Ta2NbVGe2 (P3m1)

Ta2NbVGe2 was derived from TaNbC (P3m1; itself made from Ta2C by substitution) by making a 2 + 2 superlattice of Nb and V (0001) planes, then replacing C by Ge.

GPAW relaxed the cell in PBE, with GPAW's PBE PAW data sets, plane waves to 500 eV, Gaussian smearing of 0.1 eV. A copy was also relaxed with the machine-learned potential PET-OMat-S.

Computing times, on virtual CPUs of a shared server
Method | k-points | One run
PBE (GPAW) | 11×11×2 | 2.6 min on 8 CPUs
PET-OMat-S | n/a | under 1 s on 1 CPU
One run is the wall time to compute the 12-atom cell from scratch, at fixed geometry with those k-points, plus any analysis of its bands, orbitals and charges, which differs between methods.

The density of states is a broadened average over interpolated bands, and can be 20% or more from the value at the Fermi level itself.

Trigonal, P3m1 (No. 156), with a = 3.251 Å, c = 22.964 Å
Ge 1a (0, 0, 0.2517), 1a (0, 0, 0.4951), 1a (0, 0, 0.7519), 1a (0, 0, 0.0085)
V 1c (2/3, 1/3, 0.0832), 1c (2/3, 1/3, 0.3267)
Nb 1c (2/3, 1/3, 0.5782), 1c (2/3, 1/3, 0.8345)
Ta 1b (1/3, 2/3, 0.1671), 1b (1/3, 2/3, 0.4105), 1b (1/3, 2/3, 0.6681), 1b (1/3, 2/3, 0.9245)

At 0 K, PET-OMat-S finds it unstable, with imaginary vibration at the zone centre (down to 66i cm⁻¹). In PBE it is unstable against its elements.

Property | Method and value
Formation energy (eV/atom) | PBE gives 0.085, PET-OMat-S gives 0.086
Volume per atom (Å³) | PBE gives 17.51, PET-OMat-S gives 17.60
Density of states within 0.4 eV of E_F (states/eV per atom) | PBE gives 0.64

It has no band gap in PBE, and the states at the Fermi level are mainly V d and Ta d.